Relaxed structures: ScHf3Zn8

One point defect at a time was put into ScHf3Zn8: Zn vacancy (site 2 of 4); Sc-on-Hf antisite (next to 3 Hf, 1 Sc and 12 Zn); Hf vacancy (next to 4 Hf and 12 Zn). The perfect cell has 36 atoms. Its lattice was held, and the atoms relaxed.

ScHf3Zn8 (P3m1), relaxed in r2SCAN:
{"group": "P3m1", "cell": {"a": 5.186, "c": 8.331}, "sites": [["Hf", "1a", 0, 0, 0.3753], ["Hf", "1b", "1/3", "2/3", 0.5042], ["Hf", "1b", "1/3", "2/3", 0.8736], ["Sc", "1a", 0, 0, 0.9983], ["Zn", "1c", "2/3", "1/3", 0.4365], ["Zn", "1c", "2/3", "1/3", 0.9359], ["Zn", "3d", 0.0111, 0.5056, 0.1892], ["Zn", "3d", 0.3237, 0.1618, 0.6857]]}

ScHf3Zn8 (P3m1), relaxed in PBEsol:
{"group": "P3m1", "cell": {"a": 5.158, "c": 8.251}, "sites": [["Hf", "1a", 0, 0, 0.376], ["Hf", "1b", "1/3", "2/3", 0.5039], ["Hf", "1b", "1/3", "2/3", 0.8725], ["Sc", "1a", 0, 0, 0.9984], ["Zn", "1c", "2/3", "1/3", 0.4365], ["Zn", "1c", "2/3", "1/3", 0.9361], ["Zn", "3d", 0.011, 0.5055, 0.1888], ["Zn", "3d", 0.3237, 0.1618, 0.6861]]}

A neutral Zn vacancy (site 2 of 4) in ScHf3Zn8 (P3m1), 36-atom cell, relaxed in r2SCAN:
{"group": "P31m", "cell": {"a": 8.982, "c": 8.331}, "sites": [["Hf", "3c", 0, 0.3324, 0.6314], ["Hf", "3c", 0, 0.668, 0.4905], ["Hf", "3c", 0, 0.6729, 0.1263], ["Sc", "3c", 0, 0.3444, 0.0027], ["Zn", "1a", 0, 0, 0.5623], ["Zn", "2b", "1/3", "2/3", 0.0645], ["Zn", "2b", "1/3", "2/3", 0.5635], ["Zn", "3c", 0, 0.1683, 0.3098], ["Zn", "3c", 0, 0.8317, 0.813], ["Zn", "6d", 0.1605, 0.4944, 0.3147], ["Zn", "6d", 0.1611, 0.6687, 0.8106]]}

A neutral Zn vacancy (site 2 of 4) in ScHf3Zn8 (P3m1), 36-atom cell, relaxed in PBEsol:
{"group": "P31m", "cell": {"a": 8.933, "c": 8.251}, "sites": [["Hf", "3c", 0, 0.3323, 0.6307], ["Hf", "3c", 0, 0.6643, 0.1271], ["Hf", "3c", 0, 0.6688, 0.4895], ["Sc", "3c", 0, 0.3389, 0.0038], ["Zn", "1a", 0, 0, 0.5615], ["Zn", "2b", "1/3", "2/3", 0.0644], ["Zn", "2b", "1/3", "2/3", 0.5637], ["Zn", "3c", 0, 0.1673, 0.3077], ["Zn", "3c", 0, 0.8322, 0.8147], ["Zn", "6d", 0.1607, 0.6683, 0.8107], ["Zn", "6d", 0.161, 0.4936, 0.3148]]}

A neutral Sc-on-Hf antisite (next to 3 Hf, 1 Sc and 12 Zn) in ScHf3Zn8 (P3m1), 36-atom cell, relaxed in r2SCAN:
{"group": "P31m", "cell": {"a": 8.982, "c": 8.331}, "sites": [["Hf", "2b", "1/3", "2/3", 0.6247], ["Hf", "3c", 0, 0.3316, 0.1271], ["Hf", "3c", 0, 0.3339, 0.4964], ["Sc", "1a", 0, 0, 0.0003], ["Sc", "1a", 0, 0, 0.6229], ["Sc", "2b", "1/3", "2/3", 0.0026], ["Zn", "3c", 0, 0.4952, 0.8112], ["Zn", "3c", 0, 0.6661, 0.0636], ["Zn", "3c", 0, 0.6661, 0.5633], ["Zn", "3c", 0, 0.8377, 0.3126], ["Zn", "6d", 0.1618, 0.3355, 0.8115], ["Zn", "6d", 0.1709, 0.6656, 0.3143]]}

A neutral Sc-on-Hf antisite (next to 3 Hf, 1 Sc and 12 Zn) in ScHf3Zn8 (P3m1), 36-atom cell, relaxed in PBEsol:
{"group": "P31m", "cell": {"a": 8.933, "c": 8.251}, "sites": [["Hf", "2b", "1/3", "2/3", 0.6241], ["Hf", "3c", 0, 0.3316, 0.1279], ["Hf", "3c", 0, 0.3341, 0.4965], ["Sc", "1a", 0, 0, 0.0008], ["Sc", "1a", 0, 0, 0.6219], ["Sc", "2b", "1/3", "2/3", 0.0027], ["Zn", "3c", 0, 0.495, 0.8114], ["Zn", "3c", 0, 0.6659, 0.0634], ["Zn", "3c", 0, 0.6663, 0.5633], ["Zn", "3c", 0, 0.8377, 0.3124], ["Zn", "6d", 0.1619, 0.3352, 0.8118], ["Zn", "6d", 0.171, 0.6659, 0.3139]]}

A neutral Hf vacancy (next to 4 Hf and 12 Zn) in ScHf3Zn8 (P3m1), 36-atom cell, relaxed in r2SCAN:
{"group": "P31m", "cell": {"a": 8.982, "c": 8.331}, "sites": [["Hf", "1a", 0, 0, 0.1615], ["Hf", "2b", "1/3", "2/3", 0.1283], ["Hf", "2b", "1/3", "2/3", 0.503], ["Hf", "3c", 0, 0.6895, 0.6128], ["Sc", "3c", 0, 0.6729, 0.9958], ["Zn", "3c", 0, 0.1603, 0.8159], ["Zn", "3c", 0, 0.338, 0.0646], ["Zn", "3c", 0, 0.3442, 0.5637], ["Zn", "3c", 0, 0.5082, 0.3135], ["Zn", "6d", 0.167, 0.8294, 0.3119], ["Zn", "6d", 0.1706, 0.5052, 0.8107]]}

A neutral Hf vacancy (next to 4 Hf and 12 Zn) in ScHf3Zn8 (P3m1), 36-atom cell, relaxed in PBEsol:
{"group": "P31m", "cell": {"a": 8.933, "c": 8.251}, "sites": [["Hf", "1a", 0, 0, 0.1571], ["Hf", "2b", "1/3", "2/3", 0.1303], ["Hf", "2b", "1/3", "2/3", 0.5048], ["Hf", "3c", 0, 0.6892, 0.6124], ["Sc", "3c", 0, 0.6713, 0.9953], ["Zn", "3c", 0, 0.1606, 0.816], ["Zn", "3c", 0, 0.3384, 0.0644], ["Zn", "3c", 0, 0.343, 0.5638], ["Zn", "3c", 0, 0.5081, 0.3137], ["Zn", "6d", 0.1664, 0.8299, 0.3112], ["Zn", "6d", 0.1705, 0.5053, 0.8112]]}
